Relaxed structures: CuGaSe2

The amount of Cl in CuGaSe2 was varied, by putting it in place of one Se atom in cells of 32, 16 and 8 atoms. In each cell the atoms and the lattice relaxed.

Cl substituting for Se in CuGaSe2 (I-42d), 6.25% Cl, relaxed in PBEsol:
32
Lattice="5.5914 5.5736 0.0259 5.5914 -5.5736 0.0259 -0.0513 5.5736 -11.1444" pbc="T T T"
Cu 5.534 0.01 -11.103
Se 6.8 4.13 -9.783
Se 4.159 1.389 -9.735
Se 1.287 4.2 -9.726
Se 4.17 6.998 -9.742
Ga 2.768 5.571 -8.353
Ga 8.221 5.563 -8.408
Cu 5.618 8.268 -8.384
Cu 5.504 2.755 -8.335
Se 6.963 1.456 -6.97
Se 4.161 4.147 -6.946
Cl 9.753 4.179 -6.92
Se 6.952 7.03 -6.895
Cu 2.819 2.755 -5.557
Ga 5.694 -0.011 -5.458
Cu 8.297 2.694 -5.482
Ga 5.555 5.571 -5.538
Se 4.164 1.389 -4.156
Se 7.036 4.2 -4.166
Se 7.114 -1.443 -4.082
Se 9.744 1.425 -4.124
Cu 2.789 0.01 -2.789
Ga 5.59 2.805 -2.761
Ga 5.594 -2.778 -2.726
Cu 8.4 0.029 -2.728
Se 4.173 -1.322 -1.385
Se 1.391 1.33 -1.387
Se 6.983 1.369 -1.361
Se 4.201 4.252 -1.362
Ga 2.785 -2.769 0.014
Ga 8.371 -2.778 0.005
Cu 5.565 0.029 0.007

Cl substituting for Se in CuGaSe2 (I-42d), 12.5% Cl, relaxed in PBEsol:
16
Lattice="2.7364 2.7541 -5.5908 2.8724 2.8016 5.6825 5.5954 -5.542 0.0445" pbc="T T T"
Ga 5.523 0.007 -5.547
Se 7.005 -1.355 -4.128
Se 4.151 1.468 -4.137
Cu 2.858 -0.009 -2.808
Cu 8.377 0.003 -2.697
Cl 6.738 -4.209 -1.584
Se 4.192 -1.263 -1.298
Se 9.801 -1.324 -1.317
Se 7.022 1.358 -1.281
Cu 5.66 -0.021 0.089
Ga 2.874 2.641 0.058
Cu 11.065 -0.115 0.241
Se 6.976 -1.423 1.446
Se 4.417 1.367 1.542
Ga 8.252 0.098 2.792
Ga 2.918 0.052 2.897

Cl substituting for Se in CuGaSe2 (I-42d), 25% Cl, relaxed in PBEsol:
8
Lattice="5.7925 -0.022 0.2905 0.0177 -5.2924 0.306 -3.2 2.9738 -5.8092" pbc="T T T"
Cu 2.536 2.537 -5.194
Se -1.6 1.367 -4.41
Se 1.553 -0.953 -3.82
Ga -0.216 -2.32 -2.933
Cu 2.872 0.492 -2.194
Cl 0.866 -3.675 -1.381
Se 4.234 -1.106 -1.058
Ga 3.261 -3.17 0.04
